Relaxed structures: MgCuZnCdSe4

Hydrostatic pressure was applied to MgCuZnCdSe4. The atoms and the lattice relaxed at each pressure.

MgCuZnCdSe4 (I-4), relaxed in GAM (VASP):
{"group": "I-4", "cell": {"a": 5.99, "c": 11.882}, "sites": [["Cd", "2d", 0, 0.5, 0.75], ["Cu", "2a", 0, 0, 0], ["Mg", "2b", 0, 0, 0.5], ["Se", "8g", 0.2276, 0.7447, 0.1202], ["Zn", "2c", 0, 0.5, 0.25]]}

MgCuZnCdSe4 (I-4), relaxed in r2SCAN+D4 (our DFT code):
{"group": "I-4", "cell": {"a": 5.803, "c": 11.469}, "sites": [["Cd", "2d", 0, 0.5, 0.75], ["Cu", "2a", 0, 0, 0], ["Mg", "2b", 0, 0, 0.5], ["Se", "8g", 0.2232, 0.7484, 0.1207], ["Zn", "2c", 0, 0.5, 0.25]]}

MgCuZnCdSe4 (I-4), relaxed in LDA (CP2K):
{"group": "I-4", "cell": {"a": 5.751, "c": 11.384}, "sites": [["Cd", "2d", 0, 0.5, 0.75], ["Cu", "2a", 0, 0, 0], ["Mg", "2b", 0, 0, 0.5], ["Se", "8g", 0.2204, 0.7514, 0.1214], ["Zn", "2c", 0, 0.5, 0.25]]}

MgCuZnCdSe4 (I-4), at 2 GPa, relaxed in r2SCAN (our DFT code):
{"group": "I-4", "cell": {"a": 5.767, "c": 11.375}, "sites": [["Cd", "2d", 0, 0.5, 0.75], ["Cu", "2a", 0, 0, 0], ["Mg", "2b", 0, 0, 0.5], ["Se", "8g", 0.2231, 0.7483, 0.1206], ["Zn", "2c", 0, 0.5, 0.25]]}

MgCuZnCdSe4 (I-4), at 2 GPa, relaxed in PBEsol (our DFT code):
{"group": "I-4", "cell": {"a": 5.727, "c": 11.313}, "sites": [["Cd", "2d", 0, 0.5, 0.75], ["Cu", "2a", 0, 0, 0], ["Mg", "2b", 0, 0, 0.5], ["Se", "8g", 0.2215, 0.7505, 0.1208], ["Zn", "2c", 0, 0.5, 0.25]]}

MgCuZnCdSe4 (I-4), at 2 GPa, relaxed in GAM (VASP):
{"group": "I-4", "cell": {"a": 5.909, "c": 11.688}, "sites": [["Cd", "2d", 0, 0.5, 0.75], ["Cu", "2a", 0, 0, 0], ["Mg", "2b", 0, 0, 0.5], ["Se", "8g", 0.227, 0.7448, 0.1199], ["Zn", "2c", 0, 0.5, 0.25]]}

MgCuZnCdSe4 (I-4), at 2 GPa, relaxed in r2SCAN+D4 (our DFT code):
{"group": "I-4", "cell": {"a": 5.75, "c": 11.323}, "sites": [["Cd", "2d", 0, 0.5, 0.75], ["Cu", "2a", 0, 0, 0], ["Mg", "2b", 0, 0, 0.5], ["Se", "8g", 0.2232, 0.7481, 0.1204], ["Zn", "2c", 0, 0.5, 0.25]]}

MgCuZnCdSe4 (I-4), at 2 GPa, relaxed in HSE06 (our DFT code):
{"group": "I-4", "cell": {"a": 5.834, "c": 11.214}, "sites": [["Cd", "2d", 0, 0.5, 0.75], ["Cu", "2a", 0, 0, 0], ["Mg", "2b", 0, 0, 0.5], ["Se", "8g", 0.2254, 0.7481, 0.1202], ["Zn", "2c", 0, 0.5, 0.25]]}

MgCuZnCdSe4 (I-4), at 2 GPa, relaxed in LDA (CP2K):
{"group": "I-4", "cell": {"a": 5.698, "c": 11.253}, "sites": [["Cd", "2d", 0, 0.5, 0.75], ["Cu", "2a", 0, 0, 0], ["Mg", "2b", 0, 0, 0.5], ["Se", "8g", 0.2207, 0.7508, 0.1212], ["Zn", "2c", 0, 0.5, 0.25]]}

MgCuZnCdSe4 (I-4), at 4 GPa, relaxed in r2SCAN (our DFT code):
{"group": "I-4", "cell": {"a": 5.721, "c": 11.236}, "sites": [["Cd", "2d", 0, 0.5, 0.75], ["Cu", "2a", 0, 0, 0], ["Mg", "2b", 0, 0, 0.5], ["Se", "8g", 0.2231, 0.748, 0.1204], ["Zn", "2c", 0, 0.5, 0.25]]}

MgCuZnCdSe4 (I-4), at 4 GPa, relaxed in PBEsol (our DFT code):
{"group": "I-4", "cell": {"a": 5.681, "c": 11.178}, "sites": [["Cd", "2d", 0, 0.5, 0.75], ["Cu", "2a", 0, 0, 0], ["Mg", "2b", 0, 0, 0.5], ["Se", "8g", 0.2217, 0.7501, 0.1206], ["Zn", "2c", 0, 0.5, 0.25]]}

MgCuZnCdSe4 (I-4), at 4 GPa, relaxed in GAM (VASP):
{"group": "I-4", "cell": {"a": 5.844, "c": 11.522}, "sites": [["Cd", "2d", 0, 0.5, 0.75], ["Cu", "2a", 0, 0, 0], ["Mg", "2b", 0, 0, 0.5], ["Se", "8g", 0.2266, 0.7449, 0.1197], ["Zn", "2c", 0, 0.5, 0.25]]}

MgCuZnCdSe4 (I-4), at 4 GPa, relaxed in r2SCAN+D4 (our DFT code):
{"group": "I-4", "cell": {"a": 5.707, "c": 11.18}, "sites": [["Cd", "2d", 0, 0.5, 0.75], ["Cu", "2a", 0, 0, 0], ["Mg", "2b", 0, 0, 0.5], ["Se", "8g", 0.2232, 0.7478, 0.1202], ["Zn", "2c", 0, 0.5, 0.25]]}

MgCuZnCdSe4 (I-4), at 4 GPa, relaxed in HSE06 (our DFT code):
{"group": "I-4", "cell": {"a": 5.819, "c": 10.938}, "sites": [["Cd", "2d", 0, 0.5, 0.75], ["Cu", "2a", 0, 0, 0], ["Mg", "2b", 0, 0, 0.5], ["Se", "8g", 0.2255, 0.7477, 0.1196], ["Zn", "2c", 0, 0.5, 0.25]]}

MgCuZnCdSe4 (I-4), at 4 GPa, relaxed in LDA (CP2K):
{"group": "I-4", "cell": {"a": 5.653, "c": 11.132}, "sites": [["Cd", "2d", 0, 0.5, 0.75], ["Cu", "2a", 0, 0, 0], ["Mg", "2b", 0, 0, 0.5], ["Se", "8g", 0.221, 0.7504, 0.121], ["Zn", "2c", 0, 0.5, 0.25]]}

MgCuZnCdSe4 (I-4), at 6 GPa, relaxed in r2SCAN (our DFT code):
{"group": "I-4", "cell": {"a": 5.684, "c": 11.095}, "sites": [["Cd", "2d", 0, 0.5, 0.75], ["Cu", "2a", 0, 0, 0], ["Mg", "2b", 0, 0, 0.5], ["Se", "8g", 0.2232, 0.7477, 0.1201], ["Zn", "2c", 0, 0.5, 0.25]]}

MgCuZnCdSe4 (I-4), at 6 GPa, relaxed in PBEsol (our DFT code):
{"group": "I-4", "cell": {"a": 5.644, "c": 11.042}, "sites": [["Cd", "2d", 0, 0.5, 0.75], ["Cu", "2a", 0, 0, 0], ["Mg", "2b", 0, 0, 0.5], ["Se", "8g", 0.2219, 0.7497, 0.1204], ["Zn", "2c", 0, 0.5, 0.25]]}

MgCuZnCdSe4 (I-4), at 6 GPa, relaxed in GAM (VASP):
{"group": "I-4", "cell": {"a": 5.79, "c": 11.372}, "sites": [["Cd", "2d", 0, 0.5, 0.75], ["Cu", "2a", 0, 0, 0], ["Mg", "2b", 0, 0, 0.5], ["Se", "8g", 0.2263, 0.7449, 0.1194], ["Zn", "2c", 0, 0.5, 0.25]]}

MgCuZnCdSe4 (I-4), at 6 GPa, relaxed in r2SCAN+D4 (our DFT code):
{"group": "I-4", "cell": {"a": 5.675, "c": 11.027}, "sites": [["Cd", "2d", 0, 0.5, 0.75], ["Cu", "2a", 0, 0, 0], ["Mg", "2b", 0, 0, 0.5], ["Se", "8g", 0.2233, 0.7476, 0.12], ["Zn", "2c", 0, 0.5, 0.25]]}

MgCuZnCdSe4 (I-4), at 6 GPa, relaxed in HSE06 (our DFT code) (doubtful: it relaxed to a cell whose proportions differ from the given one's by over 8%):
{"group": "I-4", "cell": {"a": 5.844, "c": 10.537}, "sites": [["Cd", "2d", 0, 0.5, 0.75], ["Cu", "2a", 0, 0, 0], ["Mg", "2b", 0, 0, 0.5], ["Se", "8g", 0.2259, 0.7473, 0.1187], ["Zn", "2c", 0, 0.5, 0.25]]}

MgCuZnCdSe4 (I-4), at 6 GPa, relaxed in LDA (CP2K):
{"group": "I-4", "cell": {"a": 5.616, "c": 11.016}, "sites": [["Cd", "2d", 0, 0.5, 0.75], ["Cu", "2a", 0, 0, 0], ["Mg", "2b", 0, 0, 0.5], ["Se", "8g", 0.2213, 0.75, 0.1208], ["Zn", "2c", 0, 0.5, 0.25]]}
